Relaxed structures: MoN2

Hydrostatic pressure was applied to MoN2. The atoms and the lattice relaxed at each pressure.

MoN2 (P-6m2), relaxed in vdW-DF-cx (SIESTA):
{"group": "P-6m2", "cell": {"a": 2.896, "c": 3.903}, "sites": [["Mo", "1a", 0, 0, 0], ["N", "2h", "1/3", "2/3", 0.3188]]}

MoN2 (P-6m2), at 4 GPa, relaxed in r2SCAN (VASP):
{"group": "P-6m2", "cell": {"a": 2.896, "c": 3.873}, "sites": [["Mo", "1a", 0, 0, 0], ["N", "2h", "1/3", "2/3", 0.3206]]}

MoN2 (P-6m2), at 4 GPa, relaxed in PBEsol (Quantum ESPRESSO):
{"group": "P-6m2", "cell": {"a": 2.869, "c": 3.865}, "sites": [["Mo", "1a", 0, 0, 0], ["N", "2h", "1/3", "2/3", 0.3208]]}

MoN2 (P-6m2), at 4 GPa, relaxed in vdW-DF-cx (SIESTA):
{"group": "P-6m2", "cell": {"a": 2.882, "c": 3.895}, "sites": [["Mo", "1a", 0, 0, 0], ["N", "2h", "1/3", "2/3", 0.3191]]}

MoN2 (P-6m2), at 8 GPa, relaxed in r2SCAN (VASP):
{"group": "P-6m2", "cell": {"a": 2.883, "c": 3.865}, "sites": [["Mo", "1a", 0, 0, 0], ["N", "2h", "1/3", "2/3", 0.3208]]}

MoN2 (P-6m2), at 8 GPa, relaxed in PBEsol (Quantum ESPRESSO):
{"group": "P-6m2", "cell": {"a": 2.857, "c": 3.857}, "sites": [["Mo", "1a", 0, 0, 0], ["N", "2h", "1/3", "2/3", 0.321]]}

MoN2 (P-6m2), at 8 GPa, relaxed in vdW-DF-cx (SIESTA):
{"group": "P-6m2", "cell": {"a": 2.869, "c": 3.887}, "sites": [["Mo", "1a", 0, 0, 0], ["N", "2h", "1/3", "2/3", 0.3193]]}

MoN2 (P-6m2), at 16 GPa, relaxed in r2SCAN (VASP):
{"group": "P-6m2", "cell": {"a": 2.858, "c": 3.851}, "sites": [["Mo", "1a", 0, 0, 0], ["N", "2h", "1/3", "2/3", 0.3212]]}

MoN2 (P-6m2), at 16 GPa, relaxed in PBEsol (Quantum ESPRESSO):
{"group": "P-6m2", "cell": {"a": 2.833, "c": 3.844}, "sites": [["Mo", "1a", 0, 0, 0], ["N", "2h", "1/3", "2/3", 0.3215]]}

MoN2 (P-6m2), at 16 GPa, relaxed in vdW-DF-cx (SIESTA):
{"group": "P-6m2", "cell": {"a": 2.844, "c": 3.873}, "sites": [["Mo", "1a", 0, 0, 0], ["N", "2h", "1/3", "2/3", 0.3198]]}
